Relaxed structures: Mg5TiIr6

Films of Mg5TiIr6 with (001) faces were cut to different thicknesses. Each has the bulk's composition, and bare surfaces. Indices refer to the conventional cell of the ordered crystal (Immm). On the cubic axes of the simpler crystal in which Mg and Ti aren't told apart, (001) is of the type {110}. The in-plane lattice was held at the bulk's, and all atoms relaxed.

Mg5TiIr6 (Immm), relaxed in PBEsol:
{"group": "Immm", "cell": {"a": 4.34, "b": 6.19, "c": 13.01}, "sites": [["Ir", "4h", 0, 0.242, 0.5], ["Ir", "8l", 0, 0.2546, 0.163], ["Mg", "2a", 0, 0, 0], ["Mg", "4i", 0, 0, 0.3295], ["Mg", "4j", 0, 0.5, 0.3336], ["Ti", "2d", 0, 0.5, 0]]}

The (001) surface of Mg5TiIr6 (Immm), 6.5 Å film, relaxed in r2SCAN:
12
Lattice="6.2022 0 0 0 4.3545 0 0 0 17.4361" pbc="T T F"
Mg 0 0 6.319
Mg 3.101 0 6.468
Ir 1.49 2.177 6.707
Ir 4.712 2.177 6.707
Ir 1.489 0 8.718
Ir 4.713 0 8.718
Ti 0 2.177 8.718
Mg 3.101 2.177 8.718
Ir 1.49 2.177 10.729
Ir 4.712 2.177 10.729
Mg 3.101 0 10.968
Mg 0 0 11.117

The (001) surface of Mg5TiIr6 (Immm), 6.5 Å film, relaxed in PBEsol:
12
Lattice="6.1904 0 0 0 4.3404 0 0 0 17.4361" pbc="T T F"
Mg 0 0 6.29
Mg 3.095 0 6.451
Ir 1.478 2.17 6.723
Ir 4.713 2.17 6.723
Ir 1.48 0 8.718
Ir 4.71 0 8.718
Ti 0 2.17 8.718
Mg 3.095 2.17 8.718
Ir 1.478 2.17 10.713
Ir 4.713 2.17 10.713
Mg 3.095 0 10.985
Mg 0 0 11.146

The (001) surface of Mg5TiIr6 (Immm), 13.0 Å film, relaxed in r2SCAN:
24
Lattice="6.2022 0 0 0 4.3545 0 0 0 23.9417" pbc="T T F"
Mg 0 0 6.273
Mg 3.101 0 6.444
Ir 1.448 2.177 6.718
Ir 4.754 2.177 6.718
Ir 1.496 0 8.659
Ir 4.707 0 8.659
Ti 0 2.177 8.771
Mg 3.101 2.177 8.772
Mg 3.101 0 10.833
Mg 0 0 10.891
Ir 1.525 2.177 10.895
Ir 4.678 2.177 10.895
Ir 1.576 0 13.047
Ir 4.626 0 13.047
Mg 0 2.177 13.109
Mg 3.101 2.177 13.051
Mg 0 0 15.17
Ti 3.101 0 15.171
Ir 1.606 2.177 15.283
Ir 4.597 2.177 15.283
Ir 1.653 0 17.224
Ir 4.55 0 17.224
Mg 0 2.177 17.498
Mg 3.101 2.177 17.669

The (001) surface of Mg5TiIr6 (Immm), 13.0 Å film, relaxed in PBEsol:
24
Lattice="6.1904 0 0 0 4.3404 0 0 0 23.9417" pbc="T T F"
Mg 0 0 6.225
Mg 3.095 0 6.428
Ir 1.423 2.17 6.761
Ir 4.768 2.17 6.761
Ir 1.487 0 8.645
Ir 4.703 0 8.645
Ti 0 2.17 8.813
Mg 3.095 2.17 8.791
Mg 3.095 0 10.816
Mg 0 0 10.883
Ir 1.52 2.17 10.91
Ir 4.671 2.17 10.91
Ir 1.576 0 13.032
Ir 4.615 0 13.032
Mg 0 2.17 13.126
Mg 3.095 2.17 13.059
Ti 3.095 0 15.128
Mg 0 0 15.151
Ir 1.608 2.17 15.297
Ir 4.583 2.17 15.297
Ir 1.673 0 17.181
Ir 4.518 0 17.181
Mg 0 2.17 17.514
Mg 3.095 2.17 17.717

The (001) surface of Mg5TiIr6 (Immm), 19.5 Å film, relaxed in r2SCAN:
36
Lattice="6.2022 0 0 0 4.3545 0 0 0 30.4474" pbc="T T F"
Mg 0 0 6.264
Mg 3.101 0 6.434
Ir 1.448 2.177 6.704
Ir 4.754 2.177 6.704
Ir 1.496 0 8.651
Ir 4.706 0 8.651
Ti 0 2.177 8.748
Mg 3.101 2.177 8.75
Mg 3.101 0 10.842
Mg 0 0 10.893
Ir 1.523 2.177 10.861
Ir 4.679 2.177 10.861
Mg 3.101 2.177 13.021
Ir 1.572 0 13.069
Ir 4.631 0 13.069
Mg 0 2.177 13.069
Mg 0 0 15.224
Ti 3.101 0 15.224
Ir 1.592 2.177 15.224
Ir 4.61 2.177 15.224
Ir 1.572 0 17.378
Ir 4.631 0 17.378
Mg 0 2.177 17.379
Mg 3.101 2.177 17.426
Mg 0 0 19.555
Mg 3.101 0 19.605
Ir 1.523 2.177 19.586
Ir 4.679 2.177 19.586
Ti 0 2.177 21.699
Mg 3.101 2.177 21.697
Ir 1.496 0 21.797
Ir 4.706 0 21.797
Ir 1.448 2.177 23.743
Ir 4.754 2.177 23.743
Mg 3.101 0 24.014
Mg 0 0 24.184

The (001) surface of Mg5TiIr6 (Immm), 19.5 Å film, relaxed in PBEsol:
36
Lattice="6.1904 0 0 0 4.3404 0 0 0 30.4474" pbc="T T F"
Mg 0 0 6.229
Mg 3.095 0 6.432
Ir 1.418 2.17 6.753
Ir 4.773 2.17 6.753
Ir 1.488 0 8.654
Ir 4.702 0 8.654
Ti 0 2.17 8.802
Mg 3.095 2.17 8.773
Mg 3.095 0 10.844
Mg 0 0 10.905
Ir 1.52 2.17 10.882
Ir 4.67 2.17 10.882
Mg 3.095 2.17 13.03
Ir 1.573 0 13.077
Ir 4.618 0 13.077
Mg 0 2.17 13.082
Mg 0 0 15.224
Ti 3.095 0 15.224
Ir 1.596 2.17 15.224
Ir 4.595 2.17 15.224
Ir 1.573 0 17.37
Ir 4.618 0 17.37
Mg 0 2.17 17.366
Mg 3.095 2.17 17.417
Mg 0 0 19.542
Mg 3.095 0 19.603
Ir 1.52 2.17 19.565
Ir 4.67 2.17 19.565
Ti 0 2.17 21.645
Mg 3.095 2.17 21.674
Ir 1.488 0 21.794
Ir 4.702 0 21.794
Ir 1.418 2.17 23.694
Ir 4.773 2.17 23.694
Mg 3.095 0 24.016
Mg 0 0 24.219
